Crystal record: Pt2Ni2SiGe3 (Pm)

The starting structure is that of PtGe (Pnma), with 1/4 of the Ge replaced by Si and 1/2 of the Pt replaced by Ni in one ordered arrangement.

The geometry is from PBEsol (VASP, 500 eV cutoff) under symmetry constraints. Values from the machine-learned potential MACE-MPA-0 follow a separate relaxation.

Computing times, on virtual CPUs of a shared server
Method | k-points | One run
PBEsol (VASP) | 6×10×6 | 4.3 min on 2 CPUs
MACE-MPA-0 | n/a | under 1 s on 1 CPU
One run is the wall time to compute the 8-atom cell from scratch, at fixed geometry with those k-points, plus any analysis of its bands, orbitals and charges, which differs between methods.

The density of states is a broadened average over interpolated bands, and can be 20% or more from the value at the Fermi level itself. The properties listed below are for a state with no moment on Ni. The k-mesh alone can make changes of about 3% in the density of states, so its trend here is hardly resolved.

The crystal is monoclinic (Pm). Its primitive cell in POSCAR format:
Pt2Ni2SiGe3
1.0
-0.0108 0 -5.3795
0 -3.5726 0
-5.991 0 0
Si Ni Ge Pt
1 2 3 2
Direct
0.6742 0 0.0888
0.4984 0.5 0.2968
0.5063 0 0.6999
0.7919 0.5 0.5838
0.2103 0 0.4151
0.333 0.5 0.9139
0.9888 0.5 0.1928
0.997 0 0.809

Formation energy (eV/atom): PBEsol gives −0.496, MACE-MPA-0 gives −0.440
Volume per atom (Å³): PBEsol gives 14.39, MACE-MPA-0 gives 14.96
Bulk modulus (GPa): MACE-MPA-0 gives 134
Density of states at E_F (states/eV per atom): PBEsol gives 0.35

It has no band gap in PBEsol.

At 0 K, MACE-MPA-0 finds no imaginary vibration in a supercell of 64 atoms.